Relaxed structures: ScAgGe

One point defect at a time was put into ScAgGe: Ag-on-Ge antisite (next to 3 Ag and 6 Sc); Sc interstitial; Ag interstitial. The perfect cell has 27 atoms. Its lattice was held, and the atoms relaxed.

ScAgGe (P31m), relaxed in r2SCAN:
{"group": "P31m", "cell": {"a": 6.882, "c": 4.033}, "sites": [["Ag", "3c", 0, 0.7462, 0.4999], ["Ge", "1a", 0, 0, 0.9999], ["Ge", "2b", "1/3", "2/3", 0.5001], ["Sc", "3c", 0, 0.4165, 0.0001]]}

ScAgGe (started in P31m), relaxed in PBEsol:
{"group": "P-62m", "cell": {"a": 6.809, "c": 4.001}, "sites": [["Ag", "3f", 0, 0.253, 0], ["Ge", "1b", 0, 0, 0.5], ["Ge", "2c", "1/3", "2/3", 0], ["Sc", "3g", 0, 0.5816, 0.5]]}

A neutral Ag-on-Ge antisite (next to 3 Ag and 6 Sc) in ScAgGe (P31m), 27-atom cell, relaxed in r2SCAN:
{"group": "R3", "cell": {"a": 11.919, "c": 12.099}, "sites": [["Ag", "3a", 0, 0, 0.1676], ["Ag", "9b", 0.1646, 0.41, 0.8343], ["Ag", "9b", 0.1687, 0.4182, 0.4988], ["Ag", "9b", 0.1693, 0.4177, 0.1667], ["Ge", "3a", 0, 0, 0.4967], ["Ge", "3a", 0, 0, 0.8361], ["Ge", "9b", 0.0016, 0.6672, 0.5], ["Ge", "9b", 0.0018, 0.334, 0.6666], ["Sc", "9b", 0.0542, 0.8586, 0.0008], ["Sc", "9b", 0.055, 0.8626, 0.666], ["Sc", "9b", 0.056, 0.8587, 0.3334]]}

A neutral Ag-on-Ge antisite (next to 3 Ag and 6 Sc) in ScAgGe (P31m), 27-atom cell, relaxed in PBEsol:
{"group": "R3", "cell": {"a": 11.793, "c": 12.003}, "sites": [["Ag", "3a", 0, 0, 0.1673], ["Ag", "9b", 0.1639, 0.4089, 0.8345], ["Ag", "9b", 0.1685, 0.418, 0.4992], ["Ag", "9b", 0.1689, 0.4175, 0.1664], ["Ge", "3a", 0, 0, 0.4962], ["Ge", "3a", 0, 0, 0.8366], ["Ge", "9b", 0.0017, 0.3337, 0.6666], ["Ge", "9b", 0.0017, 0.6676, 0.4999], ["Sc", "9b", 0.0534, 0.8579, 0.0011], ["Sc", "9b", 0.0538, 0.8623, 0.666], ["Sc", "9b", 0.0553, 0.8583, 0.333]]}

A neutral Ag interstitial in ScAgGe (P31m), 27-atom cell, relaxed in r2SCAN:
28
Lattice="6.8816 0 4.0329 -3.4408 5.9597 4.0329 -3.4408 -5.9597 4.0329" pbc="T T T"
Ag 1.735 -0.004 1.944
Ag -0.871 1.501 1.948
Ag -0.887 -1.537 2.053
Sc -2.187 -3.791 3.829
Ge 0.114 0.194 3.931
Sc 1.565 -2.545 3.983
Sc 3.933 0.011 4.038
Sc -2.989 0.085 3.983
Sc -1.958 3.414 4.038
Sc 1.394 2.416 4.153
Ag -1.016 -1.752 4.768
Ge 3.451 1.99 6.04
Ge -0.003 3.984 6.04
Ag 2.419 -4.418 6.149
Ge -0.094 -3.898 6.063
Ge -3.328 -2.029 6.066
Ge 3.4 -1.969 6.068
Ag 1.673 -0.029 6.056
Ag -0.86 1.437 6.056
Ge -3.406 1.96 6.068
Ag -5.036 -0.116 6.15
Ag -0.818 -1.425 7.186
Ge 3.329 5.772 8.05
Sc 1.555 2.695 8.056
Sc 1.528 -2.487 8.164
Sc -2.913 0.078 8.163
Ge 0.25 0.431 8.263
Ag -0.851 -1.475 9.978

A neutral Ag interstitial in ScAgGe (P31m), 27-atom cell, relaxed in PBEsol:
28
Lattice="6.8087 0 4.0009 -3.4044 5.8965 4.0009 -3.4044 -5.8965 4.0009" pbc="T T T"
Ag 1.711 -0.011 1.921
Ag -0.865 1.476 1.922
Ag -0.876 -1.518 2.048
Sc -2.169 -3.757 3.797
Ge 0.114 0.196 3.896
Sc 1.552 -2.524 3.954
Sc 3.879 0.011 4.002
Sc -2.964 0.083 3.954
Sc -1.929 3.365 4.002
Sc 1.384 2.397 4.12
Ag -1.006 -1.738 4.73
Ge -0.101 -3.852 6.02
Ge -3.285 -2.013 6.021
Ge 3.366 -1.95 6.02
Ag 1.65 -0.03 6.006
Ag -0.851 1.414 6.007
Ge -3.372 1.94 6.02
Ge 3.41 1.968 5.991
Ge -0.001 3.937 5.991
Ag 2.388 -4.378 6.112
Ag -4.985 -0.121 6.113
Ag -0.802 -1.391 7.127
Sc 1.553 2.69 7.987
Ge 3.287 5.693 7.985
Sc 1.513 -2.459 8.101
Sc -2.885 0.081 8.101
Ge 0.261 0.451 8.206
Ag -0.839 -1.452 9.884
